Relaxed structures: Sr8AsP5

One point defect at a time was put into Sr8AsP5: P vacancy (site 2 of 2); Sr vacancy (site 2 of 2); H interstitial. The perfect cell has 28 atoms. Its lattice was held, and the atoms relaxed.

Sr8AsP5 (I-4), relaxed in PBEsol:
{"group": "I-4", "cell": {"a": 9.179, "c": 9.153}, "sites": [["As", "2a", 0, 0, 0], ["P", "2c", 0, 0.5, 0.25], ["P", "8g", 0.1258, 0.2506, 0.6258], ["Sr", "8g", 0.0691, 0.1825, 0.3078], ["Sr", "8g", 0.0707, 0.3233, 0.9438]]}

A neutral P vacancy (site 2 of 2) in Sr8AsP5 (I-4), 28-atom cell, relaxed in r2SCAN:
27
Lattice="0 0 9.2776 -9.3036 0 0 0 -9.3036 0" pbc="T T T"
As -9.201 -0.224 0.026
Sr -0.831 -3.105 0.411
Sr -8.745 -6.541 0.451
P -2.316 -5.957 1.148
Sr -5.185 -6.563 1.856
Sr -3.839 -3.011 1.886
P -4.735 -0.185 2.31
Sr -1.8 -8.756 2.871
Sr -7.676 -0.415 2.956
P -8.111 -6.776 3.392
P -1.027 -2.39 3.387
Sr -1.68 -5.332 4.054
Sr -7.746 -3.924 4.288
As -4.729 -4.59 4.507
Sr -4.06 -1.631 5.199
Sr -5.279 -7.556 5.273
P -2.326 -8.146 5.801
P -6.984 -1.025 5.813
Sr -8.685 -7.522 6.325
Sr -0.606 -1.67 6.396
P -9.236 -4.592 7.078
Sr -6.265 -3.922 7.349
Sr -2.954 -5.319 7.512
P -5.841 -6.775 8.201
P -3.628 -2.385 8.195
Sr -2.869 -8.741 8.733
Sr -6.217 -0.412 8.663

A neutral P vacancy (site 2 of 2) in Sr8AsP5 (I-4), 28-atom cell, relaxed in PBEsol:
27
Lattice="0 0 9.1534 -9.1788 0 0 0 -9.1788 0" pbc="T T T"
As -9.08 -0.214 0.025
Sr -8.62 -6.44 0.441
Sr -0.806 -3.069 0.413
P -2.286 -5.866 1.134
Sr -5.124 -6.465 1.835
Sr -3.8 -2.977 1.851
P -4.669 -0.178 2.278
Sr -1.769 -8.625 2.827
Sr -7.577 -0.422 2.911
P -7.999 -6.692 3.35
P -1.032 -2.35 3.346
Sr -1.648 -5.259 4.013
Sr -7.637 -3.865 4.217
As -4.66 -4.537 4.465
Sr -3.993 -1.609 5.119
Sr -5.214 -7.469 5.195
P -2.295 -8.035 5.724
P -6.89 -1.026 5.737
Sr -8.563 -7.432 6.248
Sr -0.612 -1.651 6.316
P -9.118 -4.539 6.966
Sr -6.191 -3.861 7.266
Sr -2.921 -5.245 7.402
P -5.764 -6.69 8.087
P -3.559 -2.345 8.077
Sr -2.84 -8.611 8.621
Sr -6.126 -0.416 8.553

A neutral Sr vacancy (site 2 of 2) in Sr8AsP5 (I-4), 28-atom cell, relaxed in r2SCAN:
27
Lattice="0 0 9.2776 -9.3036 0 0 0 -9.3036 0" pbc="T T T"
Sr -8.65 -6.282 0.518
Sr -0.652 -3.02 0.504
P -6.975 -3.469 1.232
P -2.293 -5.692 1.322
Sr -5.278 -6.375 1.766
Sr -4.004 -2.972 1.808
Sr -1.87 -8.663 2.461
P -4.792 -0.045 2.47
Sr -7.712 -0.631 2.84
P -8.135 -6.931 3.454
P -1.221 -2.29 3.454
Sr -1.677 -5.309 4.235
Sr -7.691 -3.977 4.152
As -4.702 -4.654 4.681
Sr -5.336 -7.654 5.15
Sr -3.987 -1.654 5.151
P -2.315 -8.232 5.626
P -6.966 -1.091 5.87
Sr -8.66 -7.613 6.393
Sr -0.712 -1.647 6.457
P -0.055 -4.665 7.015
Sr -6.364 -3.862 7.535
Sr -2.964 -5.761 7.672
P -5.982 -6.813 8.066
P -3.381 -2.531 8.069
Sr -5.755 -0.423 8.734
As -9.113 -0.045 9.134

A neutral Sr vacancy (site 2 of 2) in Sr8AsP5 (I-4), 28-atom cell, relaxed in PBEsol:
27
Lattice="0 0 9.1534 -9.1788 0 0 0 -9.1788 0" pbc="T T T"
Sr -8.533 -6.192 0.508
Sr -0.643 -2.982 0.499
P -6.879 -3.429 1.224
P -2.261 -5.605 1.31
Sr -5.217 -6.284 1.744
Sr -3.948 -2.936 1.784
Sr -1.839 -8.542 2.419
P -4.728 -0.047 2.445
Sr -7.612 -0.629 2.801
P -8.026 -6.838 3.402
P -1.211 -2.258 3.411
Sr -7.596 -3.92 4.106
Sr -1.652 -5.241 4.188
As -4.642 -4.595 4.623
Sr -5.269 -7.556 5.073
Sr -3.935 -1.631 5.079
P -2.286 -8.126 5.538
P -6.878 -1.071 5.797
Sr -8.543 -7.509 6.303
Sr -0.71 -1.62 6.373
P -0.059 -4.598 6.928
Sr -6.282 -3.795 7.437
Sr -2.929 -5.696 7.569
P -5.916 -6.714 7.945
P -3.332 -2.522 7.955
Sr -5.65 -0.412 8.617
As -8.958 -0.047 9.008

A neutral H interstitial in Sr8AsP5 (I-4), 28-atom cell, relaxed in r2SCAN:
29
Lattice="0 0 9.2776 -9.3036 0 0 0 -9.3036 0" pbc="T T T"
Sr -8.778 -6.296 0.52
Sr -0.711 -2.984 0.522
P -2.465 -5.872 1.19
P -7.039 -3.445 1.173
Sr -5.455 -6.274 1.799
Sr -4.048 -2.984 1.761
P -4.752 -9.227 2.245
Sr -7.764 -0.601 2.817
Sr -1.768 -8.633 2.861
H -5.233 -1.041 3.016
P -8.238 -6.948 3.462
P -1.267 -2.301 3.459
Sr -1.739 -5.283 4.113
Sr -7.738 -3.967 4.109
As -4.739 -4.628 4.64
Sr -5.396 -7.611 5.199
Sr -4.024 -1.679 5.26
P -7.013 -1.154 5.734
P -2.431 -8.119 5.78
Sr -8.773 -7.577 6.404
Sr -0.665 -1.696 6.403
P -0.078 -4.639 6.971
Sr -3.024 -5.283 7.515
Sr -6.432 -4.034 7.51
P -5.907 -6.987 8.143
P -3.533 -2.325 8.141
Sr -3.053 -8.663 8.695
Sr -6.409 -0.652 8.685
As -0.08 -9.292 9.254

A neutral H interstitial in Sr8AsP5 (I-4), 28-atom cell, relaxed in PBEsol:
29
Lattice="0 0 9.1534 -9.1788 0 0 0 -9.1788 0" pbc="T T T"
Sr -8.654 -6.204 0.508
Sr -0.707 -2.951 0.51
P -2.432 -5.798 1.177
P -6.945 -3.394 1.157
Sr -3.991 -2.943 1.742
Sr -5.383 -6.192 1.775
P -4.685 -9.107 2.224
Sr -1.743 -8.515 2.821
Sr -7.664 -0.592 2.775
H -5.206 -1.059 2.989
P -8.123 -6.852 3.415
P -1.246 -2.27 3.412
Sr -1.706 -5.215 4.063
Sr -7.637 -3.905 4.058
As -4.672 -4.562 4.575
Sr -5.325 -7.513 5.121
Sr -3.962 -1.644 5.179
P -2.393 -8.006 5.705
P -6.916 -1.141 5.653
Sr -8.645 -7.477 6.32
Sr -0.661 -1.667 6.319
P -0.076 -4.575 6.876
Sr -2.986 -5.218 7.411
Sr -6.339 -3.972 7.406
P -5.828 -6.893 8.032
P -3.485 -2.294 8.03
Sr -3.021 -8.542 8.585
Sr -6.317 -0.648 8.572
As -0.08 -9.166 9.129
